Relaxed structures: TiSiO4

Biaxial strain was applied to TiSiO4 in the (001) plane. Positive strain is tensile. Indices refer to the conventional cell of the ordered crystal (Cmmm). The atoms and the rest of the lattice relaxed, so that the only stress is the imposed one.

TiSiO4 (Cmmm), -2% biaxial strain in the (001) plane, relaxed in PBE (VASP):
{"group": "Cmmm", "cell": {"a": 6.17, "b": 6.233, "c": 2.84}, "sites": [["O", "4h", 0.2109, 0, 0.5], ["O", "4i", 0, 0.3159, 0], ["Si", "2c", 0, 0.5, 0.5], ["Ti", "2a", 0, 0, 0]]}

TiSiO4 (Cmmm), -1% biaxial strain in the (001) plane, relaxed in PBE (VASP):
{"group": "Cmmm", "cell": {"a": 6.233, "b": 6.297, "c": 2.822}, "sites": [["O", "4h", 0.2105, 0, 0.5], ["O", "4i", 0, 0.3167, 0], ["Si", "2c", 0, 0.5, 0.5], ["Ti", "2a", 0, 0, 0]]}

TiSiO4 (Cmmm), +1% biaxial strain in the (001) plane, relaxed in PBE (VASP):
{"group": "Cmmm", "cell": {"a": 6.359, "b": 6.424, "c": 2.79}, "sites": [["O", "4h", 0.209, 0, 0.5], ["O", "4i", 0, 0.3187, 0], ["Si", "2c", 0, 0.5, 0.5], ["Ti", "2a", 0, 0, 0]]}

TiSiO4 (Cmmm), +2% biaxial strain in the (001) plane, relaxed in PBE (VASP):
{"group": "Cmmm", "cell": {"a": 6.421, "b": 6.487, "c": 2.776}, "sites": [["O", "4h", 0.208, 0, 0.5], ["O", "4i", 0, 0.3199, 0], ["Si", "2c", 0, 0.5, 0.5], ["Ti", "2a", 0, 0, 0]]}

TiSiO4 (Cmmm), +2% biaxial strain in the (001) plane, other dimensions held, relaxed in PBE (VASP):
{"group": "Cmmm", "cell": {"a": 6.421, "b": 6.487, "c": 2.805}, "sites": [["O", "4h", 0.2076, 0, 0.5], ["O", "4i", 0, 0.3199, 0], ["Si", "2c", 0, 0.5, 0.5], ["Ti", "2a", 0, 0, 0]]}
